Relaxed structures: Ti2NiAl

One point defect at a time was put into Ti2NiAl: Ni vacancy; H interstitial. The perfect cell has 32 atoms. Its lattice was held, and the atoms relaxed.

Ti2NiAl (P4/mmm), relaxed in r2SCAN:
{"group": "P4/mmm", "cell": {"a": 2.793, "c": 7.481}, "sites": [["Al", "1d", 0.5, 0.5, 0.5], ["Ni", "1c", 0.5, 0.5, 0], ["Ti", "2g", 0, 0, 0.2269]]}

Ti2NiAl (P4/mmm), relaxed in PBEsol:
{"group": "P4/mmm", "cell": {"a": 2.774, "c": 7.449}, "sites": [["Al", "1d", 0.5, 0.5, 0.5], ["Ni", "1c", 0.5, 0.5, 0], ["Ti", "2g", 0, 0, 0.2266]]}

Ti2NiAl (P4/mmm), relaxed in r2SCAN+rVV10:
{"group": "P4/mmm", "cell": {"a": 2.785, "c": 7.468}, "sites": [["Al", "1d", 0.5, 0.5, 0.5], ["Ni", "1c", 0.5, 0.5, 0], ["Ti", "2g", 0, 0, 0.2269]]}

A neutral Ni vacancy in Ti2NiAl (P4/mmm), 32-atom cell, relaxed in r2SCAN:
{"group": "I4/mmm", "cell": {"a": 7.899, "c": 14.961}, "sites": [["Al", "4d", 0, 0.5, 0.25], ["Al", "4e", 0, 0, 0.2477], ["Al", "8f", 0.25, 0.25, 0.25], ["Ni", "2b", 0, 0, 0.5], ["Ni", "4c", 0, 0.5, 0], ["Ni", "8h", 0.2419, 0.2419, 0.5], ["Ti", "16n", 0, 0.2495, 0.11], ["Ti", "16n", 0, 0.2503, 0.3855]]}

A neutral Ni vacancy in Ti2NiAl (P4/mmm), 32-atom cell, relaxed in PBEsol:
{"group": "I4/mmm", "cell": {"a": 7.847, "c": 14.898}, "sites": [["Al", "4d", 0, 0.5, 0.25], ["Al", "4e", 0, 0, 0.2479], ["Al", "8f", 0.25, 0.25, 0.25], ["Ni", "2b", 0, 0, 0.5], ["Ni", "4c", 0, 0.5, 0], ["Ni", "8h", 0.2414, 0.2414, 0.5], ["Ti", "16n", 0, 0.2486, 0.1095], ["Ti", "16n", 0, 0.2505, 0.3857]]}

A neutral Ni vacancy in Ti2NiAl (P4/mmm), 32-atom cell, relaxed in r2SCAN+rVV10:
{"group": "I4/mmm", "cell": {"a": 7.878, "c": 14.935}, "sites": [["Al", "4d", 0, 0.5, 0.25], ["Al", "4e", 0, 0, 0.2477], ["Al", "8f", 0.25, 0.25, 0.25], ["Ni", "2b", 0, 0, 0.5], ["Ni", "4c", 0, 0.5, 0], ["Ni", "8h", 0.2417, 0.2417, 0.5], ["Ti", "16n", 0, 0.2492, 0.1098], ["Ti", "16n", 0, 0.2504, 0.3856]]}

A neutral H interstitial in Ti2NiAl (P4/mmm), 32-atom cell, relaxed in r2SCAN:
{"group": "I4mm", "cell": {"a": 7.899, "c": 14.961}, "sites": [["Al", "2a", 0, 0, 0.008], ["Al", "2a", 0, 0, 0.5043], ["Al", "4b", 0, 0.5, 0.0048], ["Al", "8c", 0.2498, 0.2498, 0.0044], ["H", "2a", 0, 0, 0.8599], ["Ni", "2a", 0, 0, 0.255], ["Ni", "2a", 0, 0, 0.7507], ["Ni", "4b", 0, 0.5, 0.2549], ["Ni", "8c", 0.2498, 0.2498, 0.2526], ["Ti", "8d", 0, 0.2501, 0.3677], ["Ti", "8d", 0, 0.2502, 0.6405], ["Ti", "8d", 0, 0.2507, 0.1417], ["Ti", "8d", 0, 0.2532, 0.8688]]}

A neutral H interstitial in Ti2NiAl (P4/mmm), 32-atom cell, relaxed in PBEsol:
{"group": "I4mm", "cell": {"a": 7.847, "c": 14.898}, "sites": [["Al", "2a", 0, 0, 0.008], ["Al", "2a", 0, 0, 0.5042], ["Al", "4b", 0, 0.5, 0.0047], ["Al", "8c", 0.2497, 0.2497, 0.0043], ["H", "2a", 0, 0, 0.8627], ["Ni", "2a", 0, 0, 0.2547], ["Ni", "2a", 0, 0, 0.7513], ["Ni", "4b", 0, 0.5, 0.2545], ["Ni", "8c", 0.25, 0.25, 0.2529], ["Ti", "8d", 0, 0.25, 0.3674], ["Ti", "8d", 0, 0.2501, 0.6405], ["Ti", "8d", 0, 0.2507, 0.1418], ["Ti", "8d", 0, 0.2535, 0.8684]]}

A neutral H interstitial in Ti2NiAl (P4/mmm), 32-atom cell, relaxed in r2SCAN+rVV10:
{"group": "I4mm", "cell": {"a": 7.878, "c": 14.935}, "sites": [["Al", "2a", 0, 0, 0.0079], ["Al", "2a", 0, 0, 0.5043], ["Al", "4b", 0, 0.5, 0.0048], ["Al", "8c", 0.2498, 0.2498, 0.0044], ["H", "2a", 0, 0, 0.8603], ["Ni", "2a", 0, 0, 0.2549], ["Ni", "2a", 0, 0, 0.7508], ["Ni", "4b", 0, 0.5, 0.2548], ["Ni", "8c", 0.2499, 0.2499, 0.2527], ["Ti", "8d", 0, 0.2501, 0.3677], ["Ti", "8d", 0, 0.2502, 0.6405], ["Ti", "8d", 0, 0.2507, 0.1417], ["Ti", "8d", 0, 0.2533, 0.8687]]}
